Relaxed structures: SiC2N4

Biaxial strain was applied to SiC2N4 in the (001) plane. Positive strain is tensile. The atoms and the rest of the lattice relaxed, so that the only stress is the imposed one.

SiC2N4 (Pn-3m), relaxed in PBEsol+D3(BJ) (Quantum ESPRESSO):
{"group": "Pn-3m", "origin": 2, "cell": {"a": 6.661}, "sites": [["C", "4c", 0, 0, 0.5], ["N", "8e", 0.1046, 0.1046, 0.3954], ["Si", "2a", 0.25, 0.25, 0.25]]}

SiC2N4 (Pn-3m), relaxed in vdW-DF2 (VASP):
{"group": "Pn-3m", "origin": 2, "cell": {"a": 6.689}, "sites": [["C", "4c", 0, 0, 0.5], ["N", "8e", 0.1043, 0.1043, 0.3957], ["Si", "2a", 0.25, 0.25, 0.25]]}

SiC2N4 (Pn-3m), relaxed in WC (SIESTA):
{"group": "Pn-3m", "origin": 2, "cell": {"a": 6.73}, "sites": [["C", "4c", 0, 0, 0.5], ["N", "8e", 0.1054, 0.1054, 0.3946], ["Si", "2a", 0.25, 0.25, 0.25]]}

SiC2N4 (Pn-3m), +1% biaxial strain in the (001) plane, relaxed in HSE06 (VASP):
{"group": "P4_2/nnm", "origin": 2, "cell": {"a": 6.702, "c": 6.496}, "sites": [["C", "4f", 0, 0, 0], ["N", "8m", 0.106, 0.606, 0.6007], ["Si", "2b", 0.25, 0.75, 0.75]]}

SiC2N4 (Pn-3m), +1% biaxial strain in the (001) plane, relaxed in PBEsol (GPAW):
{"group": "P4_2/nnm", "origin": 2, "cell": {"a": 6.746, "c": 6.537}, "sites": [["C", "4f", 0, 0, 0], ["N", "8m", 0.1062, 0.6062, 0.6004], ["Si", "2b", 0.25, 0.75, 0.75]]}

SiC2N4 (Pn-3m), +1% biaxial strain in the (001) plane, relaxed in r2SCAN (VASP):
{"group": "P4_2/nnm", "origin": 2, "cell": {"a": 6.709, "c": 6.5}, "sites": [["C", "4f", 0, 0, 0], ["N", "8m", 0.1064, 0.6064, 0.6004], ["Si", "2b", 0.25, 0.75, 0.75]]}

SiC2N4 (Pn-3m), +1% biaxial strain in the (001) plane, relaxed in PBEsol+D3(BJ) (Quantum ESPRESSO):
{"group": "P4_2/nnm", "origin": 2, "cell": {"a": 6.728, "c": 6.517}, "sites": [["C", "4f", 0, 0, 0], ["N", "8m", 0.1064, 0.6064, 0.6006], ["Si", "2b", 0.25, 0.75, 0.75]]}

SiC2N4 (Pn-3m), +1% biaxial strain in the (001) plane, relaxed in vdW-DF2 (VASP):
{"group": "P4_2/nnm", "origin": 2, "cell": {"a": 6.756, "c": 6.542}, "sites": [["C", "4f", 0, 0, 0], ["N", "8m", 0.1063, 0.6063, 0.5999], ["Si", "2b", 0.25, 0.75, 0.75]]}

SiC2N4 (Pn-3m), +1% biaxial strain in the (001) plane, relaxed in WC (SIESTA):
{"group": "P4_2/nnm", "origin": 2, "cell": {"a": 6.797, "c": 6.584}, "sites": [["C", "4f", 0, 0, 0], ["N", "8m", 0.1074, 0.6073, 0.6012], ["Si", "2b", 0.25, 0.75, 0.75]]}

SiC2N4 (Pn-3m), +2% biaxial strain in the (001) plane, relaxed in HSE06 (VASP):
{"group": "P4_2/nnm", "origin": 2, "cell": {"a": 6.768, "c": 6.344}, "sites": [["C", "4f", 0, 0, 0], ["N", "8m", 0.1077, 0.6077, 0.5965], ["Si", "2b", 0.25, 0.75, 0.75]]}

SiC2N4 (Pn-3m), +2% biaxial strain in the (001) plane, relaxed in PBEsol (GPAW):
{"group": "P4_2/nnm", "origin": 2, "cell": {"a": 6.813, "c": 6.38}, "sites": [["C", "4f", 0, 0, 0], ["N", "8m", 0.108, 0.608, 0.5959], ["Si", "2b", 0.25, 0.75, 0.75]]}

SiC2N4 (Pn-3m), +2% biaxial strain in the (001) plane, relaxed in r2SCAN (VASP):
{"group": "P4_2/nnm", "origin": 2, "cell": {"a": 6.775, "c": 6.343}, "sites": [["C", "4f", 0, 0, 0], ["N", "8m", 0.1082, 0.6082, 0.596], ["Si", "2b", 0.25, 0.75, 0.75]]}

SiC2N4 (Pn-3m), +2% biaxial strain in the (001) plane, relaxed in PBEsol+D3(BJ) (Quantum ESPRESSO):
{"group": "P4_2/nnm", "origin": 2, "cell": {"a": 6.794, "c": 6.359}, "sites": [["C", "4f", 0, 0, 0], ["N", "8m", 0.1083, 0.6083, 0.596], ["Si", "2b", 0.25, 0.75, 0.75]]}

SiC2N4 (Pn-3m), +2% biaxial strain in the (001) plane, relaxed in vdW-DF2 (VASP):
{"group": "P4_2/nnm", "origin": 2, "cell": {"a": 6.823, "c": 6.374}, "sites": [["C", "4f", 0, 0, 0], ["N", "8m", 0.1084, 0.6084, 0.5946], ["Si", "2b", 0.25, 0.75, 0.75]]}

SiC2N4 (Pn-3m), +2% biaxial strain in the (001) plane, relaxed in WC (SIESTA):
{"group": "P4_2/nnm", "origin": 2, "cell": {"a": 6.864, "c": 6.422}, "sites": [["C", "4f", 0, 0, 0], ["N", "8m", 0.1094, 0.6094, 0.5961], ["Si", "2b", 0.25, 0.75, 0.75]]}

SiC2N4 (Pn-3m), +3% biaxial strain in the (001) plane, relaxed in HSE06 (VASP):
{"group": "P4_2/nnm", "origin": 2, "cell": {"a": 6.835, "c": 6.177}, "sites": [["C", "4f", 0, 0, 0], ["N", "8m", 0.1094, 0.6094, 0.5917], ["Si", "2b", 0.25, 0.75, 0.75]]}

SiC2N4 (Pn-3m), +3% biaxial strain in the (001) plane, relaxed in PBEsol (GPAW):
{"group": "P4_2/nnm", "origin": 2, "cell": {"a": 6.88, "c": 6.205}, "sites": [["C", "4f", 0, 0, 0], ["N", "8m", 0.1098, 0.6098, 0.5905], ["Si", "2b", 0.25, 0.75, 0.75]]}

SiC2N4 (Pn-3m), +3% biaxial strain in the (001) plane, relaxed in r2SCAN (VASP):
{"group": "P4_2/nnm", "origin": 2, "cell": {"a": 6.842, "c": 6.167}, "sites": [["C", "4f", 0, 0, 0], ["N", "8m", 0.11, 0.61, 0.5906], ["Si", "2b", 0.25, 0.75, 0.75]]}

SiC2N4 (Pn-3m), +3% biaxial strain in the (001) plane, relaxed in PBEsol+D3(BJ) (Quantum ESPRESSO):
{"group": "P4_2/nnm", "origin": 2, "cell": {"a": 6.861, "c": 6.181}, "sites": [["C", "4f", 0, 0, 0], ["N", "8m", 0.1101, 0.6101, 0.5906], ["Si", "2b", 0.25, 0.75, 0.75]]}

SiC2N4 (Pn-3m), +3% biaxial strain in the (001) plane, relaxed in vdW-DF2 (VASP):
{"group": "P4_2/nnm", "origin": 2, "cell": {"a": 6.89, "c": 6.181}, "sites": [["C", "4f", 0, 0, 0], ["N", "8m", 0.1106, 0.6106, 0.5882], ["Si", "2b", 0.25, 0.75, 0.75]]}

SiC2N4 (Pn-3m), +3% biaxial strain in the (001) plane, relaxed in WC (SIESTA):
{"group": "P4_2/nnm", "origin": 2, "cell": {"a": 6.932, "c": 6.237}, "sites": [["C", "4f", 0, 0, 0], ["N", "8m", 0.1114, 0.6114, 0.5901], ["Si", "2b", 0.25, 0.75, 0.75]]}

SiC2N4 (Pn-3m), +3% biaxial strain in the (001) plane, other dimensions held, relaxed in HSE06 (VASP):
{"group": "P4_2/nnm", "origin": 2, "cell": {"a": 6.835, "c": 6.636}, "sites": [["C", "4f", 0, 0, 0], ["N", "8m", 0.1045, 0.6045, 0.6013], ["Si", "2b", 0.25, 0.75, 0.75]]}

SiC2N4 (Pn-3m), +3% biaxial strain in the (001) plane, other dimensions held, relaxed in PBEsol (GPAW):
{"group": "P4_2/nnm", "origin": 2, "cell": {"a": 6.88, "c": 6.679}, "sites": [["C", "4f", 0, 0, 0], ["N", "8m", 0.1046, 0.6046, 0.6013], ["Si", "2b", 0.25, 0.75, 0.75]]}

SiC2N4 (Pn-3m), +3% biaxial strain in the (001) plane, other dimensions held, relaxed in r2SCAN (VASP):
{"group": "P4_2/nnm", "origin": 2, "cell": {"a": 6.842, "c": 6.643}, "sites": [["C", "4f", 0, 0, 0], ["N", "8m", 0.1048, 0.6048, 0.6013], ["Si", "2b", 0.25, 0.75, 0.75]]}

SiC2N4 (Pn-3m), +3% biaxial strain in the (001) plane, other dimensions held, relaxed in PBEsol+D3(BJ) (Quantum ESPRESSO):
{"group": "P4_2/nnm", "origin": 2, "cell": {"a": 6.861, "c": 6.661}, "sites": [["C", "4f", 0, 0, 0], ["N", "8m", 0.1048, 0.6048, 0.6015], ["Si", "2b", 0.25, 0.75, 0.75]]}

SiC2N4 (Pn-3m), +3% biaxial strain in the (001) plane, other dimensions held, relaxed in vdW-DF2 (VASP):
{"group": "P4_2/nnm", "origin": 2, "cell": {"a": 6.89, "c": 6.689}, "sites": [["C", "4f", 0, 0, 0], ["N", "8m", 0.1046, 0.6046, 0.6009], ["Si", "2b", 0.25, 0.75, 0.75]]}

SiC2N4 (Pn-3m), +3% biaxial strain in the (001) plane, other dimensions held, relaxed in WC (SIESTA):
{"group": "P4_2/nnm", "origin": 2, "cell": {"a": 6.932, "c": 6.73}, "sites": [["C", "4f", 0, 0, 0], ["N", "8m", 0.1057, 0.6057, 0.6022], ["Si", "2b", 0.25, 0.75, 0.75]]}
